RbIn3I4 (Cmmm)

This crystal was built from RbTl3I4 (Cmmm) by replacing Tl by In.

Method
We optimised the atoms and lattice with plane-wave HSE06 in VASP, keeping the symmetry. We then ran G0W0@HSE06 (VASP) on the result. For comparison we relaxed it with r2SCAN (VASP) and the machine-learned potential SevenNet-0.

Computing times, on virtual CPUs of a shared Intel Xeon server
Method | k-points | One run
HSE06 (VASP) | 2×2×3 | not given
r2SCAN (VASP) | 3×3×5 | not given
rSCAN (GPAW) | 3×3×5 | 3.6 min on 4 CPUs
DSH (VASP) | 2×2×3 | not given
G0W0@HSE06 (VASP) | 2×2×3 | not given
evGW@r2SCAN (VASP) | 2×2×2 | not given
evGW+BSE (VASP) | 3×3×5 | not given
SevenNet-0 | n/a | under 1 s on 1 CPU
One run is the wall time to compute the 8-atom cell from scratch, at fixed geometry with those k-points, plus any analysis of its bands, orbitals and charges, which differs between methods. One run of DSH (VASP) leaves out the run for its permittivity. Semilocal runs correct the energies, forces and stresses of HSE06 (VASP) for a coarse k-mesh, and a single run's time leaves them out. The time of a method with +BSE in its name includes its semilocal bands and screening, but not the run whose gap it borrows.

The G0W0@HSE06 gap is rough, as its basis and k-mesh aren't fully converged. Spin-orbit coupling is left out of the properties listed below, though the crystal holds I. The formation energy's elemental references include the I2 molecule. The HSE06 k-mesh is coarse, which can put its gap about 0.05 eV off.

Structure
The crystal is orthorhombic, Cmmm (No. 65), with a = 10.115 Å, b = 14.288 Å, c = 5.049 Å. Its sites are Rb 2a (0, 0, 0); I 4h (0.2586, 0, 1/2), 4i (0, 0.2541, 0); In 2b (0, 1/2, 0), 4f (1/4, 1/4, 1/2). Rb has 6 I at 3.63 to 3.64 Å; In has 6 I at 3.51 to 3.57 Å.

Properties
Property | HSE06 | G0W0@HSE06 | r2SCAN | SevenNet-0
Band gap (eV) | 2.24 | 2.97 | 1.85 | n/a
Formation energy (eV/atom) | −0.844 | n/a | −0.920 | −0.847
Volume per atom (Å³) | 45.61 | n/a | 44.67 | 47.63
Bulk modulus (GPa) | 13 | n/a | 15 | 15
Shear modulus (GPa) | 5 | n/a | 6 | 3
Debye temperature from elasticity (K) | 105 | n/a | 106 | 78
Highest TO phonon at Γ (cm⁻¹) | n/a | n/a | n/a | 73

evGW@r2SCAN tends to overestimate gaps. The self-consistent evGW@r2SCAN in the program VASP gives a band gap of 3.22 eV. Excitons were added by the Bethe-Salpeter equation (evGW+BSE, in VASP), on r2SCAN bands moved rigidly to the gap of evGW@r2SCAN. The equation's k-mesh and limited bands can put its refractive index 5% off, or 10% near the absorption edge. Too narrow a borrowed gap puts the excitons too low by as much, and an index too high. In evGW+BSE, the mean refractive index at 589 nm is 2.46.

Stability
At 0 K, PBEsol in the program VASP finds no imaginary vibration at the zone centre, though SevenNet-0 finds a vibration that is very soft or unstable.